Relaxed structures: W3MoS8

Shear strain was applied to W3MoS8 between [100] and [010]. The strain is the decrease of the right angle between them, in hundredths of a radian. Indices refer to the conventional cell of the ordered crystal (Imm2). On the hexagonal axes of the simpler crystal in which Mo and W aren't told apart, [010] is of the type <0001> and [100] is of the type <11-20>. Only the atoms relaxed in the strained cells.

W3MoS8 (Imm2), +0.75% shear strain between [100] and [010], relaxed in PBE+D3(BJ) (VASP):
{"group": "C2", "cell": {"a": 24.407, "b": 5.461, "c": 3.153, "beta": 96.99}, "sites": [["Mo", "2a", 0, 0.3323, 0], ["S", "4c", 0.0648, 0.6664, 0.0612], ["S", "4c", 0.0648, 0.1665, 0.5613], ["S", "4c", 0.185, 0.8336, 0.6885], ["S", "4c", 0.185, 0.3335, 0.1885], ["W", "2b", 0, 0.8341, 0.5], ["W", "4c", 0.25, 0.6668, 0.25]]}

W3MoS8 (Imm2), +1.5% shear strain between [100] and [010], relaxed in PBE+D3(BJ) (VASP):
{"group": "C2", "cell": {"a": 24.384, "b": 5.461, "c": 3.153, "beta": 96.57}, "sites": [["Mo", "2a", 0, 0.3319, 0], ["S", "4c", 0.0648, 0.666, 0.0577], ["S", "4c", 0.0648, 0.1661, 0.5578], ["S", "4c", 0.185, 0.834, 0.6921], ["S", "4c", 0.185, 0.3339, 0.192], ["W", "2b", 0, 0.8338, 0.5], ["W", "4c", 0.25, 0.6672, 0.25]]}

W3MoS8 (Imm2), +2.25% shear strain between [100] and [010], relaxed in PBE+D3(BJ) (VASP):
{"group": "C2", "cell": {"a": 24.361, "b": 5.461, "c": 3.153, "beta": 96.15}, "sites": [["Mo", "2a", 0, 0.3309, 0], ["S", "4c", 0.0648, 0.665, 0.0542], ["S", "4c", 0.0648, 0.1651, 0.5542], ["S", "4c", 0.185, 0.835, 0.6956], ["S", "4c", 0.185, 0.3349, 0.1956], ["W", "2b", 0, 0.8327, 0.5], ["W", "4c", 0.25, 0.6682, 0.25]]}
